Relaxed structures: ZrAs

In ZrAs, one As atom in 16 (site 1 of 2) was replaced by Si or P. All runs used one cell of 32 atoms, in which the atoms and the lattice relaxed.

ZrAs (P63/mmc), relaxed in PBEsol:
{"group": "P6_3/mmc", "cell": {"a": 3.783, "c": 12.823}, "sites": [["As", "2a", 0, 0, 0], ["As", "2d", "1/3", "2/3", 0.75], ["Zr", "4f", "1/3", "2/3", 0.1164]]}

Si substituting for As (site 1 of 2) in ZrAs (P63/mmc), 1 in 16, relaxed in PBEsol:
{"group": "P-3m1", "cell": {"a": 7.557, "c": 12.836}, "sites": [["As", "1b", 0, 0, 0.5], ["As", "2d", "1/3", "2/3", 0.249], ["As", "3e", 0, 0.5, 0], ["As", "3f", 0, 0.5, 0.5], ["As", "6i", 0.1666, 0.3332, 0.7499], ["Si", "1a", 0, 0, 0], ["Zr", "2d", "1/3", "2/3", 0.6165], ["Zr", "2d", "1/3", "2/3", 0.8832], ["Zr", "6i", 0.1642, 0.3285, 0.116], ["Zr", "6i", 0.167, 0.334, 0.3832]]}

Si substituting for As (site 1 of 2) in ZrAs (P63/mmc), 1 in 16, relaxed in r2SCAN:
{"group": "P-3m1", "cell": {"a": 7.653, "c": 12.909}, "sites": [["As", "1b", 0, 0, 0.5], ["As", "2d", "1/3", "2/3", 0.249], ["As", "3e", 0, 0.5, 0], ["As", "3f", 0, 0.5, 0.5], ["As", "6i", 0.1666, 0.3333, 0.7498], ["Si", "1a", 0, 0, 0], ["Zr", "2d", "1/3", "2/3", 0.6167], ["Zr", "2d", "1/3", "2/3", 0.8829], ["Zr", "6i", 0.1632, 0.3265, 0.116], ["Zr", "6i", 0.1672, 0.3344, 0.3828]]}

P substituting for As (site 1 of 2) in ZrAs (P63/mmc), 1 in 16, relaxed in PBEsol:
{"group": "P-3m1", "cell": {"a": 7.553, "c": 12.788}, "sites": [["As", "1b", 0, 0, 0.5], ["As", "2d", "1/3", "2/3", 0.2468], ["As", "3e", 0, 0.5, 0], ["As", "3f", 0, 0.5, 0.5], ["As", "6i", 0.1667, 0.3334, 0.7502], ["P", "1a", 0, 0, 0], ["Zr", "2d", "1/3", "2/3", 0.6166], ["Zr", "2d", "1/3", "2/3", 0.8839], ["Zr", "6i", 0.1606, 0.3212, 0.1137], ["Zr", "6i", 0.1676, 0.3352, 0.3826]]}

P substituting for As (site 1 of 2) in ZrAs (P63/mmc), 1 in 16, relaxed in r2SCAN:
{"group": "P-3m1", "cell": {"a": 7.651, "c": 12.858}, "sites": [["As", "1b", 0, 0, 0.5], ["As", "2d", "1/3", "2/3", 0.247], ["As", "3e", 0, 0.5, 0], ["As", "3f", 0, 0.5, 0.5], ["As", "6i", 0.1667, 0.3333, 0.7502], ["P", "1a", 0, 0, 0], ["Zr", "2d", "1/3", "2/3", 0.6168], ["Zr", "2d", "1/3", "2/3", 0.8835], ["Zr", "6i", 0.1601, 0.3201, 0.1139], ["Zr", "6i", 0.1678, 0.3356, 0.3822]]}
